Computed properties of Sn7Ge5C2 (Cm)

Sn7Ge5C2 was built from Sn7Ge5Si2 (Cm; itself made from Ge by substitution) by replacing Si by C.

Method
VASP relaxed the cell in r2SCAN, with PBE PAW potentials (C, Ge_d, Sn_d), a 520 eV cutoff, Gaussian smearing of 0.1 eV. A copy was also relaxed with the machine-learned potential PET-MAD-S 1.6.

Computing times, on virtual CPUs of a shared Intel Xeon server
Method | k-points | One run
r2SCAN (VASP) | 8×8×3 | not given
r2SCAN (GPAW) | 8×8×3 | 15 min on 8 CPUs
PET-MAD-S 1.6 | n/a | under 1 s on 1 CPU
One run is the wall time to compute the 14-atom cell from scratch, at fixed geometry with those k-points, plus any analysis of its bands, orbitals and charges, which differs between methods.

The formation energy's elemental references include diamond-cubic C.

Properties
Method | Formation energy (eV/atom) | Volume per atom (Å³) | Bulk modulus (GPa)
r2SCAN | 0.397 | 24.68 | n/a
PET-MAD-S 1.6 | 0.404 | 24.62 | 59

It has no band gap in r2SCAN. The tight-binding model GFN1-xTB has no result, as it relaxes the crystal to another structure.

Stability
At 0 K, PET-MAD-S 1.6 finds no imaginary vibration in a supercell of 56 atoms. In r2SCAN it is unstable against its elements.

Structure
data_Sn7Ge5C2
_symmetry_space_group_name_H-M 'Cm'
_symmetry_Int_Tables_number 8
_cell_length_a 13.582
_cell_length_b 4.102
_cell_length_c 12.479
_cell_angle_alpha 90
_cell_angle_beta 96.4
_cell_angle_gamma 90
loop_
_atom_site_label
_atom_site_fract_x
_atom_site_fract_y
_atom_site_fract_z
C1 0.9953 0 0.0118
C2 0.7529 0 0.2359
Ge1 0.1396 0 0.9867
Ge2 0.4771 0 0.0876
Ge3 0.6069 0 0.2492
Ge4 0.1319 0 0.5554
Ge5 0.9031 0 0.8754
Sn1 0.2842 0 0.1521
Sn2 0.8481 0 0.39
Sn3 0.048 0 0.3555
Sn4 0.3192 0 0.538
Sn5 0.424 0 0.7473
Sn6 0.611 0 0.6777
Sn7 0.7087 0 0.8875